Crystal record: Ba2FePbO6 (P4/mmm)

The starting structure is a calculated one from the Alexandria database (agm004936236).

Method
VASP relaxed the cell in PBEsol, with PBE PAW potentials (O, Fe, Ba_sv_GW, Pb_d), a 520 eV cutoff, Gaussian smearing of 0.1 eV. A copy was also relaxed with the machine-learned potential MACE-MPA-0 and r2SCAN (VASP).

Computing times, on virtual CPUs of a shared Intel Xeon server
Method | k-points | One run
PBEsol (VASP) | 8×8×4 | not given
r2SCAN (VASP) | 8×8×4 | not given
mBEEF (VASP) | 8×8×4 | not given
HSE06 (VASP) | 4×4×2 | not given
HSEsol (VASP) | 4×4×2 | not given
MACE-MPA-0 | n/a | under 1 s on 1 CPU
PBEsol+DMFT (w2dynamics) | 8×8×4 | 10 min on 8 CPUs
One run is the wall time to compute the 10-atom cell from scratch, at fixed geometry with those k-points, plus any analysis of its bands, orbitals and charges, which differs between methods. DMFT's k-points and times are for primitive cells, which can have fewer atoms, and one run covers its bands and all the iterations of its loop.

A machine-learned potential finds that this structure, once disturbed, distorts and gains at least 21 meV per atom. The density of states is a broadened average over interpolated bands, and can be 20% or more from the value at the Fermi level itself. The spins were started parallel, and another order may lie lower.

Structure
data_Ba2FePbO6
_symmetry_space_group_name_H-M 'P4/mmm'
_symmetry_Int_Tables_number 123
_cell_length_a 4.135
_cell_length_b 4.135
_cell_length_c 8.126
_cell_angle_alpha 90
_cell_angle_beta 90
_cell_angle_gamma 90
loop_
_atom_site_label
_atom_site_fract_x
_atom_site_fract_y
_atom_site_fract_z
O1 0 0.5 0.5
O2 0 0.5 0
O3 0.5 0.5 0.2772
Fe1 0.5 0.5 0.5
Ba1 0 0 0.2714
Pb1 0.5 0.5 0

Properties
Property | Method and value
Formation energy (eV/atom) | PBEsol gives −1.889, r2SCAN gives −2.048
Spin moment per atom (μB) | PBEsol gives 0.35, r2SCAN gives 0.39
Volume per atom (Å³) | PBEsol gives 13.90, MACE-MPA-0 gives 14.77, r2SCAN gives 14.14
Bulk modulus (GPa) | MACE-MPA-0 gives 105
Density of states at E_F (states/eV per atom) | PBEsol gives 0.10, r2SCAN gives 0.07

It has no band gap in PBEsol, and the states at the Fermi level are mainly Fe d and O p. Dynamical mean-field theory (PBEsol+DMFT in w2dynamics; U = 7.2 eV and J = 0.82 eV on Fe d; a static U of 8 eV on O p) describes the paramagnet at 600 K. Such results depend on U and J, and some true Mott insulators stay metals. The paramagnet is a bad metal, in which d electrons of Fe scatter too strongly to form quasiparticles, so it has no mass enhancement. It has unscreened d moments of up to 3.8 μB.

Stability
At 0 K, MACE-MPA-0 finds it unstable, with imaginary vibration at the zone centre (down to 122i cm⁻¹).